Relaxed structures: AlBP2

In AlBP2, every Al atom was replaced by Ga or In. Each began in the structure of AlBP2, and the atoms and the lattice relaxed within its symmetry.

AlBP2 (R3m), relaxed in PBEsol+D3(BJ) (GPAW):
{"group": "R3m", "cell": {"a": 3.473, "c": 17.787}, "sites": [["Al", "3a", 0, 0, 0.5024], ["B", "3a", 0, 0, 0.0014], ["P", "3a", 0, 0, 0.1114], ["P", "3a", 0, 0, 0.6347]]}

GaBP2 (R3m), relaxed in PBEsol+D3(BJ) (GPAW):
{"group": "R3m", "cell": {"a": 3.493, "c": 17.643}, "sites": [["B", "3a", 0, 0, 0.9987], ["Ga", "3a", 0, 0, 0.4977], ["P", "3a", 0, 0, 0.3652], ["P", "3a", 0, 0, 0.8885]]}

InBP2 (R3m), relaxed in PBEsol+D3(BJ) (GPAW):
{"group": "R3m", "cell": {"a": 3.573, "c": 18.766}, "sites": [["B", "3a", 0, 0, 0.998], ["In", "3a", 0, 0, 0.4947], ["P", "3a", 0, 0, 0.362], ["P", "3a", 0, 0, 0.8953]]}

GaBP2 (R3m), held on the lattice of AlBP2, relaxed in PBEsol (VASP):
{"group": "R3m", "cell": {"a": 3.505, "c": 17.859}, "sites": [["B", "3a", 0, 0, 0.0019], ["Ga", "3a", 0, 0, 0.5016], ["P", "3a", 0, 0, 0.1124], ["P", "3a", 0, 0, 0.634]]}

GaBP2 (R3m), held on the lattice of AlBP2, relaxed in PBEsol+D3(BJ) (GPAW):
{"group": "R3m", "cell": {"a": 3.473, "c": 17.788}, "sites": [["B", "3a", 0, 0, 0.0014], ["Ga", "3a", 0, 0, 0.5027], ["P", "3a", 0, 0, 0.1111], ["P", "3a", 0, 0, 0.6347]]}

GaBP2 (R3m), held on the lattice of AlBP2, relaxed in LDA (CP2K):
{"group": "R3m", "cell": {"a": 3.482, "c": 17.696}, "sites": [["B", "3a", 0, 0, 0.0019], ["Ga", "3a", 0, 0, 0.5016], ["P", "3a", 0, 0, 0.1125], ["P", "3a", 0, 0, 0.634]]}
